Relaxed structures: Hf3Mn2Ag

Films of Hf3Mn2Ag with (110) faces were cut to different thicknesses. Each has the bulk's composition, and bare surfaces. Indices refer to the conventional cell of the ordered crystal (P4/mmm). The in-plane lattice was held at the bulk's, and all atoms relaxed.

The (110) surface of Hf3Mn2Ag (P4/mmm), 4.4 Å film, spin-polarized, relaxed in PBEsol (VASP):
12
Lattice="10.1862 0 0 0 4.4052 0 0 0 15.2002" pbc="T T F"
Hf 0 2.203 6.432
Hf 3.098 2.203 6.472
Hf 7.088 2.203 6.472
Ag 5.093 0 6.692
Mn 1.583 0 6.798
Mn 8.603 0 6.798
Mn 1.583 2.203 8.402
Mn 8.603 2.203 8.402
Ag 5.093 2.203 8.508
Hf 3.098 0 8.728
Hf 7.088 0 8.728
Hf 0 0 8.768

The (110) surface of Hf3Mn2Ag (P4/mmm), 6.6 Å film, spin-polarized, relaxed in PBEsol (VASP):
18
Lattice="10.1862 0 0 0 4.4052 0 0 0 17.4003" pbc="T T F"
Hf 0 2.203 6.394
Hf 3.014 2.203 6.507
Hf 7.172 2.203 6.507
Ag 5.093 0 6.608
Mn 1.562 0 6.669
Mn 8.624 0 6.669
Hf 0 0 8.7
Hf 3.155 0 8.7
Hf 7.032 0 8.7
Mn 1.598 2.203 8.7
Ag 5.093 2.203 8.7
Mn 8.588 2.203 8.7
Mn 1.562 0 10.731
Mn 8.624 0 10.731
Ag 5.093 0 10.793
Hf 3.014 2.203 10.894
Hf 7.172 2.203 10.894
Hf 0 2.203 11.006

The (110) surface of Hf3Mn2Ag (P4/mmm), 8.8 Å film, spin-polarized, relaxed in PBEsol (VASP):
24
Lattice="10.1862 0 0 0 4.4052 0 0 0 19.6005" pbc="T T F"
Hf 0 2.203 6.436
Hf 3.004 2.203 6.491
Hf 7.182 2.203 6.491
Ag 5.093 0 6.625
Mn 1.561 0 6.674
Mn 8.625 0 6.674
Mn 1.617 2.203 8.645
Ag 5.093 2.203 8.634
Mn 8.57 2.203 8.645
Hf 0 0 8.721
Hf 3.111 0 8.703
Hf 7.075 0 8.703
Hf 0 2.203 10.879
Hf 3.111 2.203 10.898
Hf 7.075 2.203 10.898
Mn 1.617 0 10.956
Ag 5.093 0 10.966
Mn 8.57 0 10.956
Mn 1.561 2.203 12.927
Mn 8.625 2.203 12.927
Ag 5.093 2.203 12.975
Hf 3.004 0 13.11
Hf 7.182 0 13.11
Hf 0 0 13.165
